Relaxed structures: YSc2In2N5

Films of YSc2In2N5 with (010) faces were cut to different thicknesses. Each has the bulk's composition, and bare surfaces. Indices refer to the conventional cell of the ordered crystal (Immm). The in-plane lattice was held at the bulk's, and all atoms relaxed.

The (010) surface of YSc2In2N5 (Immm), 4.7 Å film, relaxed in PBEsol (VASP):
20
Lattice="16.1487 0 0 0 3.2877 0 0 0 15.335" pbc="T T F"
Y 0 1.644 6.282
N 1.676 0 6.437
N 14.472 0 6.437
N 4.936 0 6.515
N 11.212 0 6.515
In 3.31 1.644 6.508
In 12.839 1.644 6.508
Sc 6.46 1.644 6.748
Sc 9.688 1.644 6.748
N 8.074 0 6.817
N 0 1.644 8.518
Sc 1.614 0 8.587
Sc 14.535 0 8.587
In 4.765 0 8.827
In 11.384 0 8.827
N 3.138 1.644 8.82
N 13.011 1.644 8.82
N 6.398 1.644 8.898
N 9.751 1.644 8.898
Y 8.074 0 9.053

The (010) surface of YSc2In2N5 (Immm), 7.0 Å film, relaxed in PBEsol (VASP):
30
Lattice="16.1487 0 0 0 3.2877 0 0 0 17.6701" pbc="T T F"
N 4.917 0 6.499
N 8.074 0 6.543
N 11.232 0 6.499
Y 0 1.644 6.509
In 3.261 1.644 6.537
In 12.888 1.644 6.537
N 1.658 0 6.558
N 14.491 0 6.558
Sc 6.446 1.644 6.594
Sc 9.703 1.644 6.594
Sc 1.679 0 8.835
In 4.831 0 8.835
Y 8.074 0 8.835
In 11.318 0 8.835
Sc 14.47 0 8.835
N 0 1.644 8.835
N 3.183 1.644 8.835
N 6.443 1.644 8.835
N 9.706 1.644 8.835
N 12.965 1.644 8.835
N 1.658 0 11.112
N 8.074 0 11.128
N 14.491 0 11.112
In 3.261 1.644 11.133
Sc 6.446 1.644 11.076
Sc 9.703 1.644 11.076
In 12.888 1.644 11.133
N 4.917 0 11.171
N 11.232 0 11.171
Y 0 1.644 11.161

The (010) surface of YSc2In2N5 (Immm), 9.3 Å film, relaxed in PBEsol (VASP):
40
Lattice="16.1487 0 0 0 3.2877 0 0 0 20.0051" pbc="T T F"
Y 0 1.644 6.417
N 1.67 0 6.526
N 4.915 0 6.514
N 11.234 0 6.514
N 14.479 0 6.526
In 3.299 1.644 6.523
In 12.849 1.644 6.523
N 8.074 0 6.623
Sc 6.48 1.644 6.658
Sc 9.669 1.644 6.658
Sc 1.681 0 8.735
Sc 14.468 0 8.735
N 0 1.644 8.695
In 4.848 0 8.84
In 11.3 0 8.84
N 3.173 1.644 8.849
N 6.446 1.644 8.85
N 9.703 1.644 8.85
N 12.976 1.644 8.849
Y 8.074 0 8.957
Y 0 1.644 11.048
N 1.628 0 11.156
N 4.902 0 11.156
N 11.247 0 11.156
N 14.521 0 11.156
In 3.226 1.644 11.165
In 12.923 1.644 11.165
N 8.074 0 11.31
Sc 6.393 1.644 11.27
Sc 9.756 1.644 11.27
Sc 1.594 0 13.347
Sc 14.555 0 13.347
N 0 1.644 13.382
In 4.775 0 13.482
In 11.374 0 13.482
N 3.159 1.644 13.491
N 6.405 1.644 13.479
N 9.744 1.644 13.479
N 12.99 1.644 13.491
Y 8.074 0 13.588
